Relaxed structures: Cd2ZnSe3

Films of Cd2ZnSe3 with (11-20) faces were cut to different thicknesses. Each has the bulk's composition, and bare surfaces. Indices refer to the conventional cell of the ordered crystal (P3m1). On the cubic axes of the simpler crystal in which Zn and Cd aren't told apart, (11-20) is of the type {110}. The in-plane lattice was held at the bulk's, and all atoms relaxed.

Cd2ZnSe3 (P3m1), relaxed in HSE06:
{"group": "P3m1", "cell": {"a": 4.233, "c": 10.44}, "sites": [["Cd", "1b", "1/3", "2/3", 0.3281], ["Cd", "1c", "2/3", "1/3", 0.6757], ["Se", "1a", 0, 0, 0.2353], ["Se", "1b", "1/3", "2/3", 0.5816], ["Se", "1c", "2/3", "1/3", 0.9299], ["Zn", "1a", 0, 0, 0.9994]]}

Cd2ZnSe3 (P3m1), relaxed in r2SCAN+rVV10:
{"group": "P3m1", "cell": {"a": 4.192, "c": 10.383}, "sites": [["Cd", "1b", "1/3", "2/3", 0.3283], ["Cd", "1c", "2/3", "1/3", 0.6771], ["Se", "1a", 0, 0, 0.2336], ["Se", "1b", "1/3", "2/3", 0.5811], ["Se", "1c", "2/3", "1/3", 0.9309], ["Zn", "1a", 0, 0, 0.9989]]}

The (11-20) surface of Cd2ZnSe3 (P3m1), 4.2 Å film, relaxed in HSE06:
12
Lattice="10.4517 0 0 0 7.326 0 0 0 15.093" pbc="T T F"
Se 4.518 0.992 6.213
Se 8.082 3.56 6.239
Se 0.87 5.892 6.478
Cd 6.903 1.438 7.157
Zn 10.272 3.833 7.199
Cd 3.323 6.264 7.264
Cd 3.323 2.601 7.829
Zn 10.272 0.17 7.894
Cd 6.903 5.101 7.936
Se 0.87 2.229 8.615
Se 4.518 4.655 8.88
Se 8.082 7.223 8.854

The (11-20) surface of Cd2ZnSe3 (P3m1), 4.2 Å film, relaxed in PBEsol:
12
Lattice="10.3378 0 0 0 7.2485 0 0 0 15.093" pbc="T T F"
Se 4.472 0.978 6.201
Se 7.999 3.522 6.225
Se 0.855 5.831 6.47
Cd 6.829 1.424 7.176
Zn 10.157 3.794 7.211
Cd 3.286 6.198 7.282
Cd 3.286 2.574 7.811
Zn 10.157 0.169 7.882
Cd 6.829 5.048 7.917
Se 0.855 2.206 8.623
Se 4.472 4.602 8.892
Se 7.999 7.146 8.868

The (11-20) surface of Cd2ZnSe3 (P3m1), 4.2 Å film, relaxed in r2SCAN:
12
Lattice="10.426 0 0 0 7.301 0 0 0 15.093" pbc="T T F"
Se 4.516 0.974 6.202
Se 8.071 3.552 6.225
Se 0.86 5.871 6.493
Cd 6.888 1.441 7.171
Zn 10.238 3.822 7.202
Cd 3.312 6.241 7.287
Cd 3.312 2.591 7.806
Zn 10.238 0.172 7.891
Cd 6.888 5.092 7.922
Se 0.86 2.221 8.6
Se 4.516 4.625 8.891
Se 8.071 7.203 8.868

The (11-20) surface of Cd2ZnSe3 (P3m1), 4.2 Å film, relaxed in r2SCAN+rVV10:
12
Lattice="10.3835 0 0 0 7.2599 0 0 0 15.093" pbc="T T F"
Se 4.5 0.965 6.193
Se 8.037 3.531 6.213
Se 0.856 5.845 6.483
Cd 6.86 1.432 7.178
Zn 10.195 3.804 7.201
Cd 3.298 6.204 7.294
Cd 3.298 2.574 7.799
Zn 10.195 0.174 7.892
Cd 6.86 5.062 7.915
Se 0.856 2.215 8.61
Se 4.5 4.595 8.9
Se 8.037 7.161 8.88

The (11-20) surface of Cd2ZnSe3 (P3m1), 6.3 Å film, relaxed in HSE06:
18
Lattice="10.4517 0 0 0 7.326 0 0 0 17.186" pbc="T T F"
Se 4.352 1.228 6.254
Se 8.029 3.677 6.275
Se 0.752 6.021 6.484
Cd 6.873 1.424 6.795
Cd 3.299 6.276 6.846
Zn 10.308 3.838 6.995
Cd 3.564 2.247 8.593
Se 0.851 2.271 8.593
Se 4.512 4.739 8.593
Cd 7.201 4.702 8.593
Zn 0.071 7.14 8.593
Se 8.028 7.232 8.593
Zn 10.308 3.838 10.191
Cd 3.299 6.276 10.34
Cd 6.873 1.424 10.391
Se 0.752 6.021 10.701
Se 4.352 1.228 10.932
Se 8.029 3.677 10.911

The (11-20) surface of Cd2ZnSe3 (P3m1), 6.3 Å film, relaxed in PBEsol:
18
Lattice="10.3378 0 0 0 7.2485 0 0 0 17.186" pbc="T T F"
Se 4.293 1.227 6.253
Se 7.948 3.647 6.274
Se 0.731 5.96 6.495
Cd 6.785 1.427 6.848
Cd 3.256 6.221 6.905
Zn 10.19 3.803 7.048
Se 0.848 2.225 8.593
Cd 3.535 2.198 8.593
Cd 7.15 4.628 8.593
Se 4.485 4.668 8.593
Zn 0.081 7.053 8.593
Se 7.952 7.144 8.593
Zn 10.19 3.803 10.138
Cd 6.785 1.427 10.338
Cd 3.256 6.221 10.281
Se 0.731 5.96 10.691
Se 4.293 1.227 10.933
Se 7.948 3.647 10.912

The (11-20) surface of Cd2ZnSe3 (P3m1), 6.3 Å film, relaxed in r2SCAN:
18
Lattice="10.426 0 0 0 7.301 0 0 0 17.186" pbc="T T F"
Se 4.335 1.229 6.246
Se 8.024 3.666 6.267
Se 0.74 5.999 6.496
Cd 6.848 1.428 6.814
Cd 3.285 6.259 6.872
Zn 10.276 3.833 7.023
Cd 3.556 2.225 8.593
Se 0.844 2.257 8.593
Se 4.519 4.712 8.593
Cd 7.205 4.67 8.593
Zn 0.071 7.115 8.593
Se 8.018 7.203 8.593
Zn 10.276 3.833 10.162
Cd 3.285 6.259 10.314
Cd 6.848 1.428 10.372
Se 0.74 5.999 10.689
Se 4.335 1.229 10.94
Se 8.024 3.666 10.919

The (11-20) surface of Cd2ZnSe3 (P3m1), 6.3 Å film, relaxed in r2SCAN+rVV10:
18
Lattice="10.3835 0 0 0 7.2599 0 0 0 17.186" pbc="T T F"
Se 4.31 1.23 6.243
Se 7.988 3.649 6.263
Se 0.735 5.973 6.496
Cd 6.816 1.418 6.823
Cd 3.273 6.222 6.882
Zn 10.234 3.811 7.027
Se 0.843 2.244 8.593
Cd 3.544 2.204 8.593
Cd 7.185 4.63 8.593
Se 4.509 4.681 8.593
Zn 0.075 7.076 8.593
Se 7.986 7.16 8.593
Zn 10.234 3.811 10.159
Cd 3.273 6.222 10.304
Cd 6.816 1.418 10.363
Se 0.735 5.973 10.69
Se 4.31 1.23 10.943
Se 7.988 3.649 10.923

The (11-20) surface of Cd2ZnSe3 (P3m1), 8.4 Å film, relaxed in HSE06:
24
Lattice="10.4517 0 0 0 7.326 0 0 0 19.2789" pbc="T T F"
Se 4.381 1.198 6.159
Se 8.048 3.656 6.197
Se 0.742 6.027 6.505
Cd 6.858 1.463 6.89
Cd 3.268 6.337 6.971
Zn 10.264 3.873 7.1
Cd 3.493 2.334 8.353
Cd 7.105 4.799 8.36
Zn 0.035 7.225 8.51
Se 0.824 2.318 8.665
Se 4.455 4.782 8.678
Se 8.011 7.27 8.662
Se 4.455 1.12 10.601
Se 8.011 3.607 10.617
Se 0.824 5.981 10.614
Zn 0.035 3.562 10.769
Cd 7.105 1.136 10.919
Cd 3.493 5.997 10.926
Zn 10.264 0.21 12.179
Cd 3.268 2.674 12.308
Cd 6.858 5.126 12.389
Se 0.742 2.364 12.774
Se 4.381 4.861 13.12
Se 8.048 7.319 13.082

The (11-20) surface of Cd2ZnSe3 (P3m1), 8.4 Å film, relaxed in PBEsol:
24
Lattice="10.3378 0 0 0 7.2485 0 0 0 19.2789" pbc="T T F"
Se 4.331 1.188 6.166
Se 7.969 3.619 6.202
Se 0.722 5.969 6.531
Cd 6.77 1.467 6.959
Cd 3.223 6.29 7.049
Zn 10.143 3.84 7.156
Cd 3.456 2.298 8.353
Cd 7.038 4.735 8.359
Zn 0.043 7.142 8.531
Se 0.814 2.284 8.683
Se 4.416 4.72 8.706
Se 7.932 7.186 8.685
Se 4.416 1.096 10.573
Se 7.932 3.561 10.594
Se 0.814 5.909 10.596
Zn 0.043 3.518 10.748
Cd 7.038 1.111 10.92
Cd 3.456 5.922 10.926
Zn 10.143 0.216 12.123
Cd 3.223 2.666 12.23
Cd 6.77 5.091 12.32
Se 0.722 2.345 12.748
Se 4.331 4.812 13.113
Se 7.969 7.244 13.076

The (11-20) surface of Cd2ZnSe3 (P3m1), 8.4 Å film, relaxed in r2SCAN:
24
Lattice="10.426 0 0 0 7.301 0 0 0 19.2789" pbc="T T F"
Se 4.371 1.194 6.149
Se 8.044 3.642 6.188
Se 0.731 6.007 6.528
Cd 6.834 1.47 6.92
Cd 3.253 6.328 7.012
Zn 10.23 3.867 7.126
Cd 3.481 2.319 8.344
Cd 7.097 4.775 8.351
Zn 0.036 7.198 8.526
Se 0.815 2.307 8.666
Se 4.453 4.758 8.694
Se 8.001 7.243 8.672
Se 4.453 1.107 10.585
Se 8.001 3.592 10.606
Se 0.815 5.958 10.613
Zn 0.036 3.547 10.753
Cd 7.097 1.124 10.928
Cd 3.481 5.97 10.935
Zn 10.23 0.216 12.152
Cd 3.253 2.677 12.267
Cd 6.834 5.12 12.359
Se 0.731 2.356 12.75
Se 4.371 4.844 13.13
Se 8.044 7.293 13.09

The (11-20) surface of Cd2ZnSe3 (P3m1), 8.4 Å film, relaxed in r2SCAN+rVV10:
24
Lattice="10.3835 0 0 0 7.2599 0 0 0 19.2789" pbc="T T F"
Se 4.353 1.187 6.147
Se 8.009 3.621 6.185
Se 0.727 5.98 6.531
Cd 6.802 1.461 6.944
Cd 3.24 6.294 7.038
Zn 10.184 3.848 7.136
Cd 3.465 2.304 8.338
Cd 7.069 4.743 8.346
Zn 0.039 7.159 8.529
Se 0.813 2.295 8.673
Se 4.438 4.728 8.712
Se 7.971 7.199 8.687
Se 4.438 1.098 10.567
Se 7.971 3.569 10.592
Se 0.813 5.925 10.606
Zn 0.039 3.529 10.75
Cd 7.069 1.113 10.933
Cd 3.465 5.934 10.941
Zn 10.184 0.218 12.143
Cd 3.24 2.664 12.241
Cd 6.802 5.091 12.335
Se 0.727 2.35 12.748
Se 4.353 4.817 13.132
Se 8.009 7.251 13.094

The (11-20) surface of Cd2ZnSe3 (P3m1), 10.5 Å film, relaxed in HSE06:
30
Lattice="10.4517 0 0 0 7.326 0 0 0 21.3719" pbc="T T F"
Se 4.334 1.263 6.162
Se 8.043 3.696 6.205
Se 0.717 6.052 6.542
Cd 6.831 1.496 6.801
Cd 3.254 6.365 6.883
Zn 10.26 3.881 7.097
Cd 3.486 2.328 8.427
Cd 7.134 4.79 8.425
Se 4.47 4.784 8.544
Se 8.002 7.282 8.545
Zn 0.032 7.222 8.587
Se 0.814 2.323 8.664
Se 4.377 1.17 10.686
Cd 7.038 1.163 10.686
Zn 0.041 3.59 10.686
Se 8.012 3.637 10.686
Se 0.789 6.02 10.686
Cd 3.475 5.996 10.686
Se 0.814 2.323 12.708
Se 4.47 4.784 12.828
Zn 0.032 7.222 12.785
Se 8.002 7.282 12.826
Cd 3.486 2.328 12.945
Cd 7.134 4.79 12.947
Zn 10.26 3.881 14.274
Cd 3.254 6.365 14.489
Cd 6.831 1.496 14.571
Se 0.717 6.052 14.83
Se 4.334 1.263 15.21
Se 8.043 3.696 15.167

The (11-20) surface of Cd2ZnSe3 (P3m1), 10.5 Å film, relaxed in PBEsol:
30
Lattice="10.3378 0 0 0 7.2485 0 0 0 21.3719" pbc="T T F"
Se 4.278 1.26 6.181
Se 7.964 3.666 6.224
Se 0.696 5.993 6.582
Cd 6.741 1.504 6.877
Cd 3.211 6.318 6.971
Zn 10.139 3.848 7.17
Cd 3.446 2.29 8.442
Cd 7.074 4.727 8.443
Se 4.437 4.719 8.572
Zn 0.038 7.141 8.617
Se 7.924 7.201 8.571
Se 0.803 2.287 8.695
Cd 6.955 1.146 10.686
Se 4.322 1.155 10.686
Zn 0.049 3.551 10.686
Se 7.935 3.594 10.686
Cd 3.438 5.921 10.686
Se 0.778 5.951 10.686
Se 0.803 2.287 12.677
Se 4.437 4.719 12.8
Zn 0.038 7.141 12.755
Se 7.924 7.201 12.801
Cd 3.446 2.29 12.93
Cd 7.074 4.727 12.929
Zn 10.139 3.848 14.202
Cd 3.211 6.318 14.401
Cd 6.741 1.504 14.495
Se 0.696 5.993 14.79
Se 7.964 3.666 15.148
Se 4.278 1.26 15.191

The (11-20) surface of Cd2ZnSe3 (P3m1), 10.5 Å film, relaxed in r2SCAN:
30
Lattice="10.426 0 0 0 7.301 0 0 0 21.3719" pbc="T T F"
Se 4.318 1.265 6.156
Se 8.042 3.686 6.202
Se 0.707 6.03 6.57
Cd 6.805 1.506 6.828
Cd 3.241 6.356 6.922
Zn 10.227 3.875 7.133
Cd 3.471 2.312 8.426
Cd 7.133 4.766 8.425
Se 4.473 4.758 8.552
Zn 0.031 7.197 8.603
Se 7.992 7.258 8.552
Se 0.803 2.312 8.676
Se 4.359 1.161 10.686
Cd 7.014 1.155 10.686
Zn 0.042 3.577 10.686
Se 8.004 3.622 10.686
Se 0.779 5.997 10.686
Cd 3.461 5.962 10.686
Se 0.803 2.312 12.696
Se 4.473 4.758 12.82
Zn 0.031 7.197 12.769
Se 7.992 7.258 12.82
Cd 3.471 2.312 12.946
Cd 7.133 4.766 12.947
Zn 10.227 3.875 14.239
Cd 3.241 6.356 14.45
Cd 6.805 1.506 14.544
Se 0.707 6.03 14.802
Se 4.318 1.265 15.216
Se 8.042 3.686 15.17

The (11-20) surface of Cd2ZnSe3 (P3m1), 10.5 Å film, relaxed in r2SCAN+rVV10:
30
Lattice="10.3835 0 0 0 7.2599 0 0 0 21.3719" pbc="T T F"
Se 4.295 1.265 6.161
Se 8.006 3.669 6.205
Se 0.703 6.004 6.578
Cd 6.77 1.5 6.85
Cd 3.23 6.322 6.947
Zn 10.183 3.855 7.146
Cd 3.456 2.293 8.433
Cd 7.111 4.732 8.433
Se 4.463 4.727 8.564
Zn 0.034 7.158 8.612
Se 7.961 7.217 8.563
Se 0.801 2.299 8.686
Cd 6.979 1.144 10.686
Se 4.336 1.153 10.686
Zn 0.046 3.557 10.686
Se 7.974 3.599 10.686
Cd 3.445 5.921 10.686
Se 0.776 5.963 10.686
Se 0.801 2.299 12.686
Se 4.463 4.727 12.808
Zn 0.034 7.158 12.76
Se 7.961 7.217 12.809
Cd 3.456 2.293 12.939
Cd 7.111 4.732 12.939
Zn 10.183 3.855 14.226
Cd 3.23 6.322 14.425
Cd 6.77 1.5 14.522
Se 0.703 6.004 14.794
Se 4.295 1.265 15.211
Se 8.006 3.669 15.167
